Sr3TiMoO7 (I4mm)

The starting structure is that of Sr3Ti2O7 (I4/mmm), with 1/2 of the Ti replaced by Mo in one ordered arrangement.

Method
The geometry is from PBEsol (VASP, 520 eV cutoff) under symmetry constraints. Values from the machine-learned potential PET-OMat-S follow a separate relaxation.

Computing times, on virtual CPUs of a shared server
Method | k-points | One run
PBEsol (VASP) | 9×9×9 | 3.1 min on 4 CPUs
PET-OMat-S | n/a | under 1 s on 1 CPU
One run is the wall time to compute the 12-atom cell from scratch, at fixed geometry with those k-points, plus any analysis of its bands, orbitals and charges, which differs between methods.

A machine-learned potential finds that this structure, once disturbed, distorts and gains at least 8 meV per atom. The density of states is a broadened average over interpolated bands, and can be 20% or more from the value at the Fermi level itself.

Structure
{"space_group": "I4mm (No. 107)", "abc_angstrom": [3.896, 3.896, 20.533], "angles": [90, 90, 90], "sites": [["O", "4b", 0, 0.5, 0.0962], ["O", "2a", 0, 0, 0.194], ["O", "2a", 0, 0, 0.0015], ["O", "4b", 0, 0.5, 0.4034], ["O", "2a", 0, 0, 0.8029], ["Ti", "2a", 0, 0, 0.0979], ["Sr", "2a", 0, 0, 0.6838], ["Sr", "2a", 0, 0, 0.5054], ["Sr", "2a", 0, 0, 0.3118], ["Mo", "2a", 0, 0, 0.9035]]}

Properties
Formation energy (eV/atom): PBEsol gives −2.917
Volume per atom (Å³): PBEsol gives 12.99, PET-OMat-S gives 13.75
Density of states within 0.4 eV of E_F (states/eV per atom): PBEsol gives 0.22

It has no band gap in PBEsol.

Stability
At 0 K, PET-OMat-S finds it unstable, with imaginary vibration at the zone centre (down to 49i cm⁻¹).